Orthorhombic HgCd2Sn2Te5 from first principles

HgCd2Sn2Te5 was built from MgPb2Sn2Se5 (Imm2; itself made from PbSe by substitution) by replacing Se by Te, then replacing Mg by Hg, then replacing Pb by Cd.

How was it computed?
We optimised the atoms and lattice with plane-wave r2SCAN in our DFT code, keeping the symmetry. For comparison we relaxed it with PBEsol (our DFT code) and the machine-learned potential PET-OMAD-S.

Computing times, on virtual CPUs of a shared AMD EPYC server
Method | k-points | One run
r2SCAN (our DFT code) | 7×7×7 | 3.1 min on 2 CPUs
PBEsol (our DFT code) | 7×7×7 | 2.9 min on 1 CPU
v2-sregTM (VASP) | 7×7×7 | not given
r2SCAN+SOC (our DFT code) | 7×7×7 | 6.8 min on 6 CPUs
HSE06 (our DFT code) | 7×7×7 | 2.5 min on 16 CPUs
HISS (our DFT code) | 7×7×7 | 1.8 min on 16 CPUs
PET-OMAD-S | n/a | 1 s on 1 CPU
One run is the wall time to compute the 10-atom cell from scratch, at fixed geometry with those k-points, plus any analysis of its bands, orbitals and charges, which differs between methods.

A machine-learned potential finds that this structure, once disturbed, distorts and gains at least 54 meV per atom. The density of states is a broadened average over interpolated bands, and can be 20% or more from the value at the Fermi level itself.

What does the calculation predict?
Method | Formation energy (eV/atom) | Volume per atom (Å³) | Bulk modulus (GPa) | Density of states at E_F (states/eV per atom)
r2SCAN | −0.285 | 29.73 | n/a | 0.25
PBEsol | −0.242 | 28.50 | 52 | 0.28
PET-OMAD-S | −0.242 | 28.41 | 50 | n/a

It has no band gap in r2SCAN. It has none in HSE06 or HISS either. With 9×9×9 k-points in place of 7×7×7, r2SCAN gives a density of states at E_F of 0.28 states/eV per atom.

What is known of its stability?
At 0 K, r2SCAN finds no imaginary vibration at the zone centre.

Where are the atoms?
data_HgCd2Sn2Te5
_symmetry_space_group_name_H-M 'Imm2'
_symmetry_Int_Tables_number 44
_cell_length_a 4.391
_cell_length_b 6.149
_cell_length_c 22.02
_cell_angle_alpha 90
_cell_angle_beta 90
_cell_angle_gamma 90
loop_
_atom_site_label
_atom_site_fract_x
_atom_site_fract_y
_atom_site_fract_z
Hg1 0 0 0.3949
Te1 0.5 0 0.2956
Te2 0 0.5 0.2042
Te3 0.5 0 0.103
Te4 0 0.5 0.0025
Te5 0 0.5 0.3967
Sn1 0 0 0.9991
Sn2 0 0 0.6007
Cd1 0 0 0.7991
Cd2 0 0 0.2043